Relaxed structures from a DFT study of interstitial Cr in CdS (P63mc)

They can include metastable forms and reference structures, such as a clean host or a free molecule. Learned potentials proposed many of the starting structures, and made any amorphous part.

A periodic cell (24 Cd, 1 Cr and 24 S atoms, charge +4, net moment 2 μB), relaxed in DD-RSH-CAM:
49
Lattice="8.2872 0 -6.7361 -4.1436 7.1769 -6.7361 4.1436 7.1769 6.7361" pbc="T T T"
Cr 4.154 7.206 -12.593
S 4.289 4.715 -7.544
S 1.95 8.333 -7.541
S 6.252 8.555 -7.544
Cd 2.264 5.969 -6.72
Cd 6.175 6.178 -6.719
Cd 4.041 9.463 -6.706
Cd 4.25 2.332 -6.619
Cd -0.083 9.573 -6.621
Cd 8.326 9.724 -6.624
S 8.274 2.12 -4.453
S -2.303 6.187 -4.45
S 6.508 13.312 -4.436
S 6.182 5.953 -4.219
S 2.082 6.103 -4.215
S 4.252 9.569 -4.205
S 4.069 2.434 -4.104
S 8.357 9.513 -4.106
S 0.062 9.683 -4.103
Cd 8.244 4.739 -3.505
Cd -0.018 4.932 -3.523
Cd 4.249 11.964 -3.509
Cd 1.998 1.241 -3.275
Cd 6.116 1.264 -3.295
Cd 4.078 4.838 -3.3
Cd 6.259 8.313 -3.296
Cd 10.421 8.316 -3.253
Cd -1.976 8.492 -3.3
Cd 2.134 8.473 -3.306
Cd 8.344 11.874 -3.3
Cd 0.068 12.063 -3.262
S 8.014 4.606 -0.983
S -0.014 5.171 -0.995
S 4.476 11.844 -0.985
S 4.029 4.77 -0.775
S 6.342 8.316 -0.773
S 2.107 8.552 -0.774
S 1.853 1.124 -0.638
S 10.605 8.247 -0.616
S 0.039 12.271 -0.617
Cd -0.007 2.895 -0.212
Cd 9.983 5.741 -0.195
Cd 2.514 13.002 -0.218
Cd 6.099 5.944 0.07
Cd 2.108 6.169 0.052
Cd 4.291 9.513 0.06
S 2.078 5.946 2.598
S 6.302 6.039 2.611
S 4.105 9.666 2.602

A periodic cell (24 Cd and 24 S atoms), relaxed in DD-RSH-CAM:
48
Lattice="8.2872 0 -6.7361 -4.1436 7.1769 -6.7361 4.1436 7.1769 6.7361" pbc="T T T"
Cd 2.112 8.346 -10.112
S 4.159 4.743 -7.568
S 2.095 8.347 -7.572
S 6.233 8.332 -7.568
Cd 0.013 9.533 -6.753
Cd 6.234 5.936 -6.747
Cd 2.108 5.959 -6.734
Cd 4.172 9.543 -6.748
Cd 6.246 13.12 -6.737
S 4.178 2.367 -4.197
S 8.329 2.361 -4.206
S -2.029 5.946 -4.218
S 2.107 5.964 -4.197
S 6.253 5.95 -4.208
S 0.034 9.544 -4.21
S 8.321 9.543 -4.215
S 4.184 9.558 -4.21
S 6.25 13.129 -4.197
Cd 2.105 1.174 -3.356
Cd 0.039 4.766 -3.367
Cd 4.178 4.763 -3.369
Cd 8.334 4.753 -3.384
Cd -2.031 8.342 -3.377
Cd 6.251 8.342 -3.393
Cd 2.111 8.362 -3.379
Cd 0.045 11.938 -3.384
Cd 8.331 11.933 -3.39
Cd 4.2 11.952 -3.386
S 4.201 11.927 -0.854
S 2.109 1.158 -0.835
S 0.024 4.743 -0.834
S 4.166 4.755 -0.833
S 8.302 4.755 -0.845
S 2.091 8.34 -0.842
S 10.38 8.341 -0.84
S 6.231 8.351 -0.847
S 0.032 11.932 -0.832
Cd 0.037 2.34 -0.011
Cd 2.091 5.945 -0.007
Cd 6.241 5.963 -0.01
Cd 0.009 9.524 -0.024
Cd 4.162 9.529 -0.005
Cd 8.31 9.528 0
Cd 2.155 13.095 -0.038
S 2.115 5.96 2.531
S 6.262 5.964 2.531
S 4.185 9.548 2.535
Cd 2.107 8.352 3.355

A periodic cell (24 Cd, 1 Cr and 24 S atoms, charge +1, net moment 5 μB), relaxed in HSE06:
49
Lattice="8.2872 0 -6.7361 -4.1436 7.1769 -6.7361 4.1436 7.1769 6.7361" pbc="T T T"
Cr 4.154 7.184 -11.989
S 4.171 4.759 -7.558
S 2.036 8.355 -7.56
S 6.215 8.404 -7.561
Cd 2.111 5.968 -6.747
Cd 6.2 6.017 -6.744
Cd 4.113 9.535 -6.748
S 4.105 2.409 -4.196
S 8.289 2.354 -4.242
S -2.1 6.008 -4.243
S 2.079 6.007 -4.223
S 6.199 5.973 -4.22
S 8.3 9.529 -4.198
S 0.04 9.6 -4.199
S 4.17 9.562 -4.223
S 6.265 13.18 -4.243
Cd 0.028 4.799 -3.421
Cd 4.13 4.799 -3.365
Cd 8.273 4.8 -3.419
Cd 2.1 8.386 -3.368
Cd 6.218 8.354 -3.366
Cd 4.151 11.943 -3.423
Cd 2.054 1.203 -3.342
Cd 6.135 1.246 -3.325
Cd -1.981 8.426 -3.325
Cd 10.369 8.355 -3.342
Cd 8.299 11.866 -3.323
Cd 0.02 11.978 -3.346
S 8.196 4.734 -0.882
S 0 4.885 -0.884
S 4.229 11.906 -0.886
S 2.032 1.177 -0.793
S 4.108 4.773 -0.833
S 6.231 8.345 -0.833
S 2.081 8.399 -0.835
S 10.382 8.35 -0.793
S 0.001 11.989 -0.796
Cd -0.01 2.548 -0.112
Cd 10.227 5.895 -0.108
Cd 2.206 13.076 -0.112
Cd 4.112 2.39 0.004
Cd 2.089 6.024 0.012
Cd 6.162 5.97 0.011
Cd 4.171 9.527 0.012
Cd 8.29 9.539 0.007
Cd 0.015 9.582 0.005
S 2.079 5.968 2.549
S 6.234 5.994 2.548
S 4.132 9.578 2.549

A periodic cell (24 Cd, 1 Cr and 24 S atoms, charge +2, net moment 4 μB), relaxed in HSE06:
49
Lattice="8.2872 0 -6.7361 -4.1436 7.1769 -6.7361 4.1436 7.1769 6.7361" pbc="T T T"
Cr 4.169 7.216 -12.509
S 1.975 8.339 -7.559
S 6.191 8.419 -7.559
S 4.192 4.686 -7.544
Cd 2.18 5.972 -6.725
Cd 6.141 6.048 -6.715
Cd -0.11 9.495 -6.683
Cd 4.066 9.488 -6.733
Cd 8.291 9.548 -6.692
S -2.238 6.094 -4.385
S 6.472 13.302 -4.393
S 8.28 2.361 -4.293
S 2.072 6.048 -4.215
S 6.159 5.959 -4.199
S 8.325 9.511 -4.158
S 0.035 9.577 -4.174
S 4.215 9.585 -4.22
S 4.057 2.381 -4.123
Cd -0.033 4.881 -3.503
Cd 4.242 11.993 -3.511
Cd 8.261 4.799 -3.448
Cd 0.039 11.961 -3.373
Cd 1.98 1.197 -3.268
Cd 6.157 1.296 -3.319
Cd 4.089 4.787 -3.33
Cd 6.236 8.336 -3.344
Cd 10.398 8.349 -3.289
Cd 2.132 8.426 -3.343
Cd -2.02 8.451 -3.319
Cd 8.314 11.856 -3.309
S -0.029 5.057 -0.965
S 4.369 11.864 -0.972
S 8.095 4.668 -0.918
S 4.049 4.713 -0.795
S 6.28 8.298 -0.812
S 2.113 8.442 -0.816
S 0.003 11.965 -0.81
S 10.512 8.28 -0.677
S 1.833 1.072 -0.642
Cd 10.138 5.753 -0.211
Cd 2.308 12.879 -0.211
Cd -0.045 2.804 -0.108
Cd 6.1 5.931 0.032
Cd 2.098 6.074 0.03
Cd 4.237 9.505 0.02
Cd 8.329 9.476 0.086
S 2.086 5.973 2.575
S 6.266 6.006 2.575
S 4.116 9.629 2.568

A periodic cell (24 Cd, 1 Cr and 24 S atoms, charge +1, net moment 5 μB), relaxed in DD-RSH-CAM:
49
Lattice="8.2872 0 -6.7361 -4.1436 7.1769 -6.7361 4.1436 7.1769 6.7361" pbc="T T T"
Cr 4.153 7.18 -12.064
S 4.177 4.754 -7.56
S 2.03 8.354 -7.562
S 6.219 8.411 -7.563
Cd 2.122 5.969 -6.748
Cd 6.196 6.026 -6.743
Cd 4.109 9.528 -6.749
S 4.101 2.406 -4.192
S 8.287 2.362 -4.245
S -2.093 6.004 -4.247
S 2.08 6.007 -4.224
S 6.197 5.973 -4.219
S 8.303 9.526 -4.195
S 0.04 9.603 -4.196
S 4.169 9.56 -4.224
S 6.258 13.173 -4.245
Cd 0.023 4.802 -3.427
Cd 4.129 4.798 -3.366
Cd 8.271 4.793 -3.425
Cd 2.099 8.384 -3.37
Cd 6.217 8.355 -3.367
Cd 4.154 11.945 -3.431
Cd 2.052 1.2 -3.327
Cd 6.139 1.243 -3.333
Cd -1.986 8.423 -3.332
Cd 10.369 8.355 -3.325
Cd 8.299 11.87 -3.33
Cd 0.016 11.978 -3.331
S 8.169 4.723 -0.888
S 0.004 4.917 -0.891
S 4.254 11.888 -0.893
S 2.016 1.167 -0.774
S 4.105 4.769 -0.831
S 6.238 8.346 -0.832
S 10.401 8.342 -0.773
S 2.08 8.405 -0.834
S 0.001 12.008 -0.778
Cd -0.008 2.585 -0.115
Cd 10.197 5.879 -0.11
Cd 2.237 13.058 -0.116
Cd 4.105 2.385 0.005
Cd 2.097 6.033 0.019
Cd 6.151 5.973 0.017
Cd 4.175 9.519 0.018
Cd 8.3 9.535 0.01
Cd 0.017 9.593 0.007
S 2.081 5.972 2.558
S 6.226 5.994 2.556
S 4.132 9.573 2.558

A periodic cell (24 Cd, 1 Cr and 24 S atoms, charge +1, atomic moments summing to 4 μB), relaxed in r2SCAN+rVV10:
49
Lattice="8.2872 0 -6.7361 -4.1436 7.1769 -6.7361 4.1436 7.1769 6.7361" pbc="T T T"
Cr 4.154 7.183 -11.999
S 4.172 4.757 -7.557
S 2.033 8.355 -7.559
S 6.216 8.406 -7.56
Cd 2.114 5.969 -6.745
Cd 6.197 6.019 -6.741
Cd 4.111 9.531 -6.746
S 8.29 2.343 -4.248
S 4.101 2.41 -4.199
S -2.108 6.012 -4.249
S 2.078 6.009 -4.221
S 6.199 5.971 -4.218
S 8.301 9.525 -4.2
S 0.043 9.604 -4.201
S 4.172 9.564 -4.222
S 6.274 13.185 -4.248
Cd 0.021 4.801 -3.427
Cd 4.129 4.8 -3.365
Cd 8.275 4.79 -3.425
Cd 2.102 8.387 -3.368
Cd 6.218 8.353 -3.366
Cd 4.158 11.95 -3.429
Cd 2.054 1.205 -3.333
Cd 6.134 1.248 -3.326
Cd -1.978 8.427 -3.326
Cd 10.369 8.355 -3.334
Cd 8.3 11.864 -3.323
Cd 0.021 11.98 -3.338
S 8.182 4.727 -0.888
S 0.001 4.902 -0.889
S 4.241 11.897 -0.891
S 2.024 1.173 -0.785
S 4.106 4.771 -0.833
S 6.233 8.345 -0.834
S 10.389 8.345 -0.786
S 2.079 8.401 -0.836
S 0 11.996 -0.789
Cd -0.011 2.561 -0.115
Cd 10.216 5.888 -0.11
Cd 2.216 13.07 -0.115
Cd 4.106 2.387 0.003
Cd 2.093 6.027 0.017
Cd 6.157 5.971 0.015
Cd 4.171 9.522 0.016
Cd 8.294 9.535 0.006
Cd 0.016 9.587 0.004
S 2.082 5.969 2.553
S 6.233 5.998 2.551
S 4.13 9.576 2.551

A periodic cell (24 Cd, 1 Cr and 24 S atoms, charge +2, net moment 4 μB), relaxed in DD-RSH-CAM:
49
Lattice="8.2872 0 -6.7361 -4.1436 7.1769 -6.7361 4.1436 7.1769 6.7361" pbc="T T T"
Cr 4.181 7.184 -12.509
S 4.214 4.738 -7.551
S 6.197 8.47 -7.564
S 1.945 8.353 -7.548
Cd 8.156 2.767 -6.896
Cd 4.121 2.354 -6.655
Cd 2.196 5.992 -6.711
Cd 6.166 6.098 -6.718
Cd 4.046 9.494 -6.736
Cd 8.279 9.647 -6.703
Cd -0.128 9.541 -6.646
S 6.463 13.269 -4.401
S 8.271 2.22 -4.34
S -2.111 6.011 -4.313
S 6.187 5.92 -4.207
S 2.1 6.036 -4.2
S 8.287 9.513 -4.18
S 4.212 9.559 -4.226
S 4.043 2.371 -4.119
S 0.042 9.608 -4.127
Cd 8.266 4.714 -3.49
Cd 4.257 11.954 -3.506
Cd 0.028 4.842 -3.446
Cd 6.116 1.241 -3.311
Cd 4.108 4.774 -3.319
Cd 6.23 8.3 -3.34
Cd 10.347 8.341 -3.334
Cd -1.986 8.394 -3.322
Cd 2.133 8.416 -3.329
Cd 8.348 11.85 -3.313
Cd 0.057 11.991 -3.301
Cd 1.983 1.171 -3.25
S 8.083 4.66 -0.951
S 4.409 11.854 -0.969
S -0.006 5.053 -0.916
S 4.045 4.736 -0.784
S 6.251 8.301 -0.809
S 10.388 8.343 -0.76
S 2.082 8.481 -0.795
S 0.021 12.133 -0.708
S 1.841 1.084 -0.624
Cd 10.061 5.845 -0.225
Cd 2.419 12.929 -0.133
Cd 6.105 5.936 0.039
Cd 4.221 9.51 0.047
Cd 2.104 6.105 0.054
S 2.087 5.936 2.594
S 6.287 5.985 2.585
S 4.116 9.592 2.593
